Relaxed structures: InAlN2

One point defect at a time was put into InAlN2: N vacancy (site 1 of 6); Al vacancy (site 2 of 3); In vacancy (site 1 of 3). The perfect cell has 36 atoms. Its lattice was held, and the atoms relaxed.

A neutral N vacancy (site 1 of 6) in InAlN2 (Cm), 36-atom cell, relaxed in PBEsol (VASP):
35
Lattice="2.0122 0 -7.5527 -6.1484 4.9473 -0.0119 6.1484 4.9473 0.0119" pbc="T T T"
In 5.247 3.31 -7.105
In -0.944 4.947 -7.071
In 5.247 6.584 -7.105
Al 2.428 1.698 -6.717
Al 2.397 4.947 -6.668
Al 2.428 8.196 -6.717
N 3.278 3.315 -6.214
N 3.278 6.58 -6.214
N -3.038 4.947 -6.113
N 0.782 1.673 -5.697
N 0.782 8.221 -5.697
N 0.742 4.947 -5.638
Al 7.333 4.947 -4.898
Al 0.629 3.28 -4.61
Al 0.629 6.615 -4.61
In 3.82 3.488 -4.121
In -2.232 4.947 -4.092
In 3.82 6.407 -4.121
N -1.09 3.186 -3.811
N -1.09 6.708 -3.811
N -4.263 4.947 -3.166
N 1.852 3.296 -3.124
N 1.852 6.599 -3.124
Al 1.852 1.654 -2.09
Al 1.839 4.947 -2.064
Al 1.852 8.24 -2.09
In 5.286 4.947 -1.827
In -0.859 3.286 -1.675
In -0.859 6.608 -1.675
N 0.284 1.622 -1.026
N 0.267 4.947 -0.995
N 0.284 8.273 -1.026
N -2.855 3.315 -0.881
N 3.328 4.947 -0.898
N -2.855 6.579 -0.881

A neutral Al vacancy (site 2 of 3) in InAlN2 (Cm), 36-atom cell, spin-polarized, relaxed in PBEsol (VASP):
35
Lattice="2.0122 0 -7.5527 -6.1484 4.9473 -0.0119 6.1484 4.9473 0.0119" pbc="T T T"
In 5.248 3.315 -7.133
In -0.898 4.947 -7.12
In 5.248 6.58 -7.133
Al 2.392 1.593 -6.704
Al 2.392 8.301 -6.704
N 3.406 3.052 -6.186
N -2.868 4.947 -6.23
N 3.406 6.843 -6.186
N 0.764 1.636 -5.689
N 0.764 8.259 -5.689
N 0.519 4.947 -5.492
Al 0.621 3.249 -4.609
Al 6.778 4.947 -4.634
Al 0.621 6.645 -4.609
In 3.783 3.311 -4.164
In -2.331 4.947 -4.171
In 3.783 6.583 -4.164
N -1.077 3.278 -3.766
N 5.072 4.947 -3.823
N -1.077 6.616 -3.766
N -4.274 4.947 -3.166
N 1.884 3.278 -3.148
N 1.884 6.616 -3.148
Al 1.877 1.639 -2.087
Al 1.903 4.947 -2.127
Al 1.877 8.256 -2.087
In 5.33 4.947 -1.721
In -0.814 3.297 -1.634
In -0.814 6.598 -1.634
N 0.334 4.947 -1.152
N 0.31 1.627 -1.022
N 0.31 8.268 -1.022
N -2.808 3.305 -0.918
N 3.353 4.947 -0.929
N -2.808 6.589 -0.918

A neutral In vacancy (site 1 of 3) in InAlN2 (Cm), 36-atom cell, spin-polarized, relaxed in PBEsol (VASP):
35
Lattice="2.0122 0 -7.5527 -6.1484 4.9473 -0.0119 6.1484 4.9473 0.0119" pbc="T T T"
In -0.861 4.948 -7.123
In 5.287 6.596 -7.111
In 5.247 3.298 -6.992
Al 2.416 1.619 -6.677
Al 2.416 4.978 -6.677
Al 2.453 8.245 -6.693
N 3.229 3.298 -6.341
N -2.846 4.941 -6.256
N 3.303 6.603 -6.244
N 0.79 1.638 -5.668
N 0.79 4.958 -5.668
N 0.822 8.245 -5.669
Al 0.641 3.298 -4.655
Al 6.818 4.935 -4.619
Al 0.67 6.609 -4.631
In -2.36 5.023 -4.19
In 3.788 6.52 -4.178
N -1.106 3.298 -3.865
N 5.141 4.977 -3.798
N -1.008 6.567 -3.81
N -4.251 4.949 -3.142
N 1.897 6.595 -3.13
N 1.659 3.298 -3.037
Al 1.858 1.637 -2.057
Al 1.858 4.96 -2.057
Al 1.893 8.245 -2.083
In -0.789 3.298 -1.74
In 5.274 4.89 -1.704
In -0.874 6.653 -1.716
N 0.27 1.611 -1.004
N 0.27 4.985 -1.004
N 0.328 8.245 -1.012
N -2.779 3.298 -0.92
N 3.318 4.916 -0.864
N -2.83 6.628 -0.876
